Relaxed structures: AgAuZnSiTe4

In AgAuZnSiTe4, every Te atom was replaced by S or Se. Each began in the structure of AgAuZnSiTe4, and the atoms and the lattice relaxed within its symmetry.

AgAuZnSiTe4 (I-4), relaxed in HSE06 (VASP):
{"group": "I-4", "cell": {"a": 6.115, "c": 12.735}, "sites": [["Ag", "2a", 0, 0, 0], ["Au", "2b", 0, 0, 0.5], ["Si", "2c", 0, 0.5, 0.25], ["Te", "8g", 0.2356, 0.2591, 0.3674], ["Zn", "2d", 0, 0.5, 0.75]]}

AgAuZnSiTe4 (I-4), relaxed in WC (GPAW):
{"group": "I-4", "cell": {"a": 6.083, "c": 12.494}, "sites": [["Ag", "2a", 0, 0, 0], ["Au", "2b", 0, 0, 0.5], ["Si", "2c", 0, 0.5, 0.25], ["Te", "8g", 0.241, 0.257, 0.3694], ["Zn", "2d", 0, 0.5, 0.75]]}

AgAuZnSiS4 (I-4), unstable to distortion according to a learned potential, relaxed in PBEsol (VASP):
{"group": "I-4", "cell": {"a": 5.257, "c": 11.615}, "sites": [["Ag", "2a", 0, 0, 0], ["Au", "2b", 0, 0, 0.5], ["S", "8g", 0.2322, 0.2641, 0.359], ["Si", "2c", 0, 0.5, 0.25], ["Zn", "2d", 0, 0.5, 0.75]]}

AgAuZnSiS4 (I-4), unstable to distortion according to a learned potential, relaxed in r2SCAN (VASP):
{"group": "I-4", "cell": {"a": 5.26, "c": 11.878}, "sites": [["Ag", "2a", 0, 0, 0], ["Au", "2b", 0, 0, 0.5], ["S", "8g", 0.23, 0.2649, 0.3566], ["Si", "2c", 0, 0.5, 0.25], ["Zn", "2d", 0, 0.5, 0.75]]}

AgAuZnSiS4 (I-4), unstable to distortion according to a learned potential, relaxed in WC (GPAW):
{"group": "I-4", "cell": {"a": 5.257, "c": 11.695}, "sites": [["Ag", "2a", 0, 0, 0], ["Au", "2b", 0, 0, 0.5], ["S", "8g", 0.2336, 0.2647, 0.3584], ["Si", "2c", 0, 0.5, 0.25], ["Zn", "2d", 0, 0.5, 0.75]]}

AgAuZnSiSe4 (I-4), unstable to distortion according to a learned potential, relaxed in PBEsol (VASP):
{"group": "I-4", "cell": {"a": 5.579, "c": 12.078}, "sites": [["Ag", "2a", 0, 0, 0], ["Au", "2b", 0, 0, 0.5], ["Se", "8g", 0.2358, 0.2615, 0.3629], ["Si", "2c", 0, 0.5, 0.25], ["Zn", "2d", 0, 0.5, 0.75]]}

AgAuZnSiSe4 (I-4), unstable to distortion according to a learned potential, relaxed in r2SCAN (VASP):
{"group": "I-4", "cell": {"a": 5.575, "c": 12.335}, "sites": [["Ag", "2a", 0, 0, 0], ["Au", "2b", 0, 0, 0.5], ["Se", "8g", 0.2336, 0.2624, 0.3605], ["Si", "2c", 0, 0.5, 0.25], ["Zn", "2d", 0, 0.5, 0.75]]}

AgAuZnSiSe4 (I-4), unstable to distortion according to a learned potential, relaxed in WC (GPAW):
{"group": "I-4", "cell": {"a": 5.577, "c": 12.142}, "sites": [["Ag", "2a", 0, 0, 0], ["Au", "2b", 0, 0, 0.5], ["Se", "8g", 0.2369, 0.2619, 0.3624], ["Si", "2c", 0, 0.5, 0.25], ["Zn", "2d", 0, 0.5, 0.75]]}
